Computed properties of Cd2SnMgO4 (Imm2)

Cd2SnMgO4 was modelled from Cd2SnZnO4 (Imm2; itself made from SnO by substitution) by replacing Zn by Mg.

How was it computed?
The geometry is from r2SCAN (VASP, 520 eV cutoff) under symmetry constraints. Single-point runs followed with the hybrid HSE06 (VASP). Values from PBEsol (VASP) follow a separate relaxation.

Computing times, on virtual CPUs of a shared Intel Xeon server
Method | k-points | One run
r2SCAN (VASP) | 9×9×9 | not given
r2SCAN (GPAW) | 9×9×9 | 10 min on 8 CPUs
PBEsol (VASP) | 9×9×9 | not given
HSE06 (VASP) | 8×8×8 | not given
HSEsol (VASP) | 5×5×5 | not given
RPA@r2SCAN (VASP) | n/a | not given
One run is the wall time to compute the 8-atom cell from scratch, at fixed geometry with those k-points, plus any analysis of its bands, orbitals and charges, which differs between methods. HSE06 (VASP) takes its exact exchange from every second k-point along each axis. The RPA's time for a cell covers about twenty starts of its program, on the primitive cell and several k-meshes, which count as one run.

A machine-learned potential finds that this structure, once disturbed, distorts and gains at least 80 meV per atom.

Where are the atoms?
{"space_group": "Imm2 (No. 44)", "abc_angstrom": [5.704, 5.861, 8.145], "angles": [90, 90, 90], "sites": [["O", "8e", 0.2447, 0.2268, 0.2564], ["Mg", "2b", 0.5, 0, 0.3016], ["Cd", "2b", 0, 0.5, 0.347], ["Cd", "2a", 0, 0, 0.6903], ["Sn", "2a", 0, 0, 0.1356]]}

What does the calculation predict?
Property | r2SCAN | HSE06 | PBEsol
Band gap (eV) | 0.55 | 1.05 | 0.17
Formation energy (eV/atom) | −1.413 | n/a | −1.286
Volume per atom (Å³) | 17.02 | n/a | 16.57
Harmonic-mean electron mass (m_e) | 0.673 | n/a | n/a
Harmonic-mean hole mass (m_e) | 0.43 | n/a | n/a

In r2SCAN the gap is indirect; the valence edge is mainly O p and Sn s. Local-orbital LDA in the program SIESTA disagrees on the volume per atom, giving 14.51 Å³.

What is known of its stability?
At 0 K, the machine-learned potential MACE-MPA-0 finds it unstable, with imaginary vibration at the zone centre (down to 73i cm⁻¹). The RPA's numerical error is about 5 meV per atom in a crystal with a clear gap and 15 in one without, or at times three times that, so it doesn't resolve smaller differences. In RPA@r2SCAN (VASP), at the r2SCAN geometry, this crystal's formation energy from the elements is −1.407 eV/atom.